Orthorhombic Lu4CoNi2Ge12 from first principles

The starting structure is that of Ho4Ni3Ge12 (Pmm2), with the Ni on one of its sites replaced by Co, and Ho replaced by Lu.

Method
VASP relaxed the atoms and the lattice in PBE, with PBE PAW potentials (Co, Ni_pv, Ge_d, Lu_3), a 520 eV cutoff, Gaussian smearing of 0.1 eV and 7×7×1 k-points along the computed cell's own vectors. The spins are collinear and spin–orbit coupling is left out, so no moment has an orbital part. An atom's moment is the part within a sphere round it, so the atoms' moments needn't add up to the cell's.

Computing times, on virtual CPUs of a shared server
Method | k-points | Work | Runs | Total CPU time
PBE (VASP) | 7×7×1 | 1 cell of 19 atoms, relaxed | 5 | 6.4 h
A total includes any relaxation, mostly from another method's geometry, and further runs for band edges, spin states, other properties or references, whose cells and meshes can differ.

The PBE formation energy is against the pure elements, each relaxed by the same method, and has no fitted corrections. In a test on known compounds, such values lay typically 0.05 eV per atom from measured enthalpies, and over 0.18 in one case of ten. It doesn't show whether the crystal is stable against other compounds.

Structure
The crystal is orthorhombic, Pmm2 (No. 25), with a = 4.015 Å, b = 4.026 Å, c = 21.450 Å. These and the sites are of the conventional cell, and the computed one has 19 atoms.

Element | Site | Position | Spin moment in PBE (μB)
Co | 1b | 0, 1/2, 0.3888 | 0.00
Ni | 1b | 0, 1/2, 0.6155 | 0.00
Ni | 1a | 0, 0, 0.1091 | 0.00
Ge | 1a | 0, 0, 0.5594 | 0.00
Ge | 1b | 0, 1/2, 0.0516 | 0.00
Ge | 1b | 0, 1/2, 0.9344 | 0.00
Ge | 1a | 0, 0, 0.4423 | 0.00
Ge | 1a | 0, 0, 0.7975 | 0.00
Ge | 1b | 0, 1/2, 0.2839 | 0.00
Ge | 1b | 0, 1/2, 0.7223 | 0.00
Ge | 1a | 0, 0, 0.2148 | 0.00
Ge | 1c | 1/2, 0, 0.9348 | 0.00
Ge | 1d | 1/2, 1/2, 0.4430 | 0.00
Ge | 1d | 1/2, 1/2, 0.5593 | 0.00
Ge | 1c | 1/2, 0, 0.0511 | 0.00
Lu | 1c | 1/2, 0, 0.6741 | 0.00
Lu | 1d | 1/2, 1/2, 0.1634 | 0.00
Lu | 1d | 1/2, 1/2, 0.8337 | 0.00
Lu | 1c | 1/2, 0, 0.3312 | 0.00

Results
Property | Method and value
Net spin moment of the 19-atom cell | PBE gives 0.00 μB
Formation energy | PBE gives −0.477 eV/atom
Volume | PBE gives 18.25 Å³ per atom

In PBE the state given has no atom with a moment of 0.1 μB or more, and no gap or one of under 0.1 eV. Its spins started with sizes of 2.5 μB on Co and 1.5 μB on Ni. The crystal was first relaxed from a start with parallel spins, and two other patterns of signs were then tried at that geometry. Both ended with much the same moments as the first. An order that wasn't tried may lie lower. The relaxation kept the symmetry of the atoms and their starting spins. Any distortions of under 0.02 Å were then averaged out.